Relaxed structures: ZnGa2Se4

The amount of Cd in ZnGa2Se4 was varied, by putting it in place of one Zn atom in cells of 42 and 28 atoms. In each cell the atoms and the lattice relaxed.

ZnGa2Se4 (P-42m), relaxed in r2SCAN+D3(BJ)-ATM:
{"group": "P-42m", "cell": {"a": 5.439, "c": 5.594}, "sites": [["Ga", "2f", 0, 0.5, 0.5], ["Se", "4n", 0.267, 0.267, 0.2377], ["Zn", "1a", 0, 0, 0]]}

Cd substituting for Zn in ZnGa2Se4 (P-42m), 16.7% Cd, relaxed in HSE06:
{"group": "C2", "cell": {"a": 15.846, "b": 10.964, "c": 12.689, "beta": 110.61}, "sites": [["Cd", "2a", 0, 0.0001, 0], ["Ga", "4c", 0.0828, 0.0006, 0.3372], ["Ga", "4c", 0.0828, 0.5008, 0.3338], ["Ga", "4c", 0.0838, 0.2519, 0.8305], ["Ga", "4c", 0.0854, 0.7478, 0.8314], ["Ga", "4c", 0.2482, 0.4985, 0.0004], ["Ga", "4c", 0.2498, 0.2503, 0.5005], ["Se", "4c", 0.0385, 0.8665, 0.6578], ["Se", "4c", 0.0387, 0.3696, 0.657], ["Se", "4c", 0.0467, 0.6332, 0.1696], ["Se", "4c", 0.0505, 0.1398, 0.1795], ["Se", "4c", 0.1186, 0.134, 0.5002], ["Se", "4c", 0.1192, 0.6336, 0.4977], ["Se", "4c", 0.1269, 0.3664, 0.0064], ["Se", "4c", 0.1358, 0.8589, 0.0077], ["Se", "4c", 0.2029, 0.8682, 0.326], ["Se", "4c", 0.2042, 0.3685, 0.3268], ["Se", "4c", 0.2146, 0.1314, 0.8357], ["Se", "4c", 0.2166, 0.63, 0.8359], ["Zn", "2a", 0, 0.5008, 0], ["Zn", "4c", 0.167, 0.9996, 0.667], ["Zn", "4c", 0.1682, 0.5002, 0.6658]]}

Cd substituting for Zn in ZnGa2Se4 (P-42m), 16.7% Cd, relaxed in PBEsol:
{"group": "C2", "cell": {"a": 15.611, "b": 10.874, "c": 12.453, "beta": 109.95}, "sites": [["Cd", "2a", 0, 0.0001, 0], ["Ga", "4c", 0.0829, 0.5008, 0.3337], ["Ga", "4c", 0.0829, 0.0007, 0.337], ["Ga", "4c", 0.0837, 0.2519, 0.8307], ["Ga", "4c", 0.0853, 0.7478, 0.8316], ["Ga", "4c", 0.2483, 0.4984, 0.0002], ["Ga", "4c", 0.2497, 0.2503, 0.5006], ["Se", "4c", 0.0383, 0.8645, 0.6541], ["Se", "4c", 0.0387, 0.3677, 0.6532], ["Se", "4c", 0.0493, 0.6351, 0.1681], ["Se", "4c", 0.0537, 0.1425, 0.1786], ["Se", "4c", 0.1159, 0.136, 0.5014], ["Se", "4c", 0.1167, 0.6355, 0.4991], ["Se", "4c", 0.1269, 0.3645, 0.0105], ["Se", "4c", 0.1362, 0.8562, 0.0123], ["Se", "4c", 0.203, 0.8663, 0.322], ["Se", "4c", 0.2046, 0.3669, 0.3231], ["Se", "4c", 0.2168, 0.1329, 0.8343], ["Se", "4c", 0.2191, 0.6319, 0.8345], ["Zn", "2a", 0, 0.5008, 0], ["Zn", "4c", 0.1666, 0.9996, 0.6667], ["Zn", "4c", 0.1682, 0.5001, 0.6657]]}

Cd substituting for Zn in ZnGa2Se4 (P-42m), 16.7% Cd, relaxed in r2SCAN:
{"group": "C2", "cell": {"a": 15.773, "b": 10.944, "c": 12.612, "beta": 110.35}, "sites": [["Cd", "2a", 0, 0.0001, 0], ["Ga", "4c", 0.0828, 0.0006, 0.3373], ["Ga", "4c", 0.0829, 0.5009, 0.3337], ["Ga", "4c", 0.0839, 0.252, 0.8304], ["Ga", "4c", 0.0855, 0.7477, 0.8313], ["Ga", "4c", 0.2481, 0.4984, 0.0004], ["Ga", "4c", 0.2498, 0.2503, 0.5005], ["Se", "4c", 0.0388, 0.8663, 0.6571], ["Se", "4c", 0.039, 0.3698, 0.6563], ["Se", "4c", 0.047, 0.6332, 0.1689], ["Se", "4c", 0.0511, 0.1404, 0.1796], ["Se", "4c", 0.1182, 0.1341, 0.5009], ["Se", "4c", 0.1189, 0.6336, 0.4984], ["Se", "4c", 0.1265, 0.3663, 0.0072], ["Se", "4c", 0.136, 0.8583, 0.0085], ["Se", "4c", 0.2032, 0.8682, 0.3252], ["Se", "4c", 0.2047, 0.3687, 0.3262], ["Se", "4c", 0.2148, 0.1312, 0.8349], ["Se", "4c", 0.2171, 0.6299, 0.8352], ["Zn", "2a", 0, 0.5008, 0], ["Zn", "4c", 0.1668, 0.9996, 0.6669], ["Zn", "4c", 0.1683, 0.5002, 0.6657]]}

Cd substituting for Zn in ZnGa2Se4 (P-42m), 16.7% Cd, relaxed in r2SCAN+D3(BJ)-ATM:
{"group": "C2", "cell": {"a": 15.688, "b": 10.898, "c": 12.535, "beta": 110.23}, "sites": [["Cd", "2a", 0, 0.0001, 0], ["Ga", "4c", 0.0828, 0.0006, 0.3372], ["Ga", "4c", 0.0829, 0.5009, 0.3337], ["Ga", "4c", 0.0838, 0.252, 0.8305], ["Ga", "4c", 0.0854, 0.7477, 0.8314], ["Ga", "4c", 0.2481, 0.4984, 0.0004], ["Ga", "4c", 0.2498, 0.2503, 0.5006], ["Se", "4c", 0.0386, 0.8658, 0.6564], ["Se", "4c", 0.0389, 0.3693, 0.6556], ["Se", "4c", 0.0476, 0.6337, 0.1687], ["Se", "4c", 0.0518, 0.141, 0.1794], ["Se", "4c", 0.1176, 0.1346, 0.501], ["Se", "4c", 0.1183, 0.6341, 0.4985], ["Se", "4c", 0.1266, 0.3658, 0.0081], ["Se", "4c", 0.1361, 0.8577, 0.0095], ["Se", "4c", 0.2031, 0.8677, 0.3243], ["Se", "4c", 0.2047, 0.3683, 0.3255], ["Se", "4c", 0.2153, 0.1315, 0.8347], ["Se", "4c", 0.2176, 0.6304, 0.8351], ["Zn", "2a", 0, 0.5008, 0], ["Zn", "4c", 0.1667, 0.9995, 0.6668], ["Zn", "4c", 0.1683, 0.5002, 0.6657]]}

Cd substituting for Zn in ZnGa2Se4 (P-42m), 25% Cd, relaxed in HSE06:
{"group": "I-42m", "cell": {"a": 10.974, "c": 11.496}, "sites": [["Cd", "2a", 0, 0, 0], ["Ga", "16j", 0.001, 0.2516, 0.7472], ["Se", "8i", 0.1319, 0.1319, 0.3789], ["Se", "8i", 0.14, 0.14, 0.8716], ["Se", "16j", 0.1302, 0.3663, 0.1208], ["Zn", "2b", 0, 0, 0.5], ["Zn", "4c", 0, 0.5, 0]]}

Cd substituting for Zn in ZnGa2Se4 (P-42m), 25% Cd, relaxed in PBEsol:
{"group": "I-42m", "cell": {"a": 10.887, "c": 11.25}, "sites": [["Cd", "2a", 0, 0, 0], ["Ga", "16j", 0.0011, 0.2516, 0.7474], ["Se", "8i", 0.1336, 0.1336, 0.3826], ["Se", "8i", 0.1426, 0.1426, 0.8757], ["Se", "16j", 0.1321, 0.3645, 0.1168], ["Zn", "2b", 0, 0, 0.5], ["Zn", "4c", 0, 0.5, 0]]}

Cd substituting for Zn in ZnGa2Se4 (P-42m), 25% Cd, relaxed in r2SCAN:
{"group": "I-42m", "cell": {"a": 10.955, "c": 11.416}, "sites": [["Cd", "2a", 0, 0, 0], ["Ga", "16j", 0.0011, 0.2517, 0.747], ["Se", "8i", 0.1318, 0.1318, 0.38], ["Se", "8i", 0.1405, 0.1405, 0.8721], ["Se", "16j", 0.1301, 0.3663, 0.1196], ["Zn", "2b", 0, 0, 0.5], ["Zn", "4c", 0, 0.5, 0]]}

Cd substituting for Zn in ZnGa2Se4 (P-42m), 25% Cd, relaxed in r2SCAN+D3(BJ)-ATM:
{"group": "I-42m", "cell": {"a": 10.909, "c": 11.338}, "sites": [["Cd", "2a", 0, 0, 0], ["Ga", "16j", 0.0011, 0.2517, 0.7471], ["Se", "8i", 0.1322, 0.1322, 0.3806], ["Se", "8i", 0.1411, 0.1411, 0.873], ["Se", "16j", 0.1306, 0.3658, 0.1189], ["Zn", "2b", 0, 0, 0.5], ["Zn", "4c", 0, 0.5, 0]]}
